Crystal record: ScAg5Si (P4/mmm)

ScAg5Si was built from ScPt5Si (P4/mmm) by replacing Pt by Ag.

How was it computed?
r2SCAN: meta-GGA DFT, gave the structure
PBEsol: plane-wave DFT, relaxed for itself

Computing times, on virtual CPUs of a shared AMD EPYC server
Method | k-points | One run
r2SCAN | 9×9×5 | 38 s on 1 CPU
PBEsol | 9×9×5 | 28 s on 1 CPU
r2SCAN+SOC | 9×9×5 | 68 s on 1 CPU
HSE06 | 7×7×4 | 45 s on 4 CPUs
One run is the wall time to compute the 7-atom cell from scratch, at fixed geometry with those k-points, plus any analysis of its bands, orbitals and charges, which differs between methods.

The resistivity is only the part that phonons cause in a perfect, ordered crystal, by the Boltzmann equation with harmonic phonons and no thermal expansion. In tests, half of 74 compounds measured 1.1 to 2 times r2SCAN's value, or 1.2 to 2.1 times PBEsol's, in part from their defects. A quarter measured more, carbides often several times as much, and a few about a third less than was computed. The mean over directions is the inverse of the mean conductivity, and is near a polycrystal's value.

What does the calculation predict?
Property | r2SCAN | PBEsol
Formation energy (eV/atom) | 0.071 | 0.004
Volume per atom (Å³) | 18.39 | 17.81
Resistivity from phonons at 300 K (mean over directions), in μΩ cm | 22.7 | 18.0
Bulk modulus (GPa) | n/a | 102

It has no band gap in r2SCAN. It has none in HSE06 either. The machine-learned potential MACE-MPA-0 disagrees on the bulk modulus, giving 75 GPa.

What is known of its stability?
At 0 K, r2SCAN finds no imaginary vibration in a supercell of 126 atoms. In r2SCAN it is unstable against its elements.

Where are the atoms?
data_ScAg5Si
_symmetry_space_group_name_H-M 'P4/mmm'
_symmetry_Int_Tables_number 123
_cell_length_a 4.316
_cell_length_b 4.316
_cell_length_c 6.91
_cell_angle_alpha 90
_cell_angle_beta 90
_cell_angle_gamma 90
loop_
_atom_site_label
_atom_site_fract_x
_atom_site_fract_y
_atom_site_fract_z
Si1 0.5 0.5 0.5
Sc1 0 0 0
Ag1 0.5 0.5 0
Ag2 0 0.5 0.2898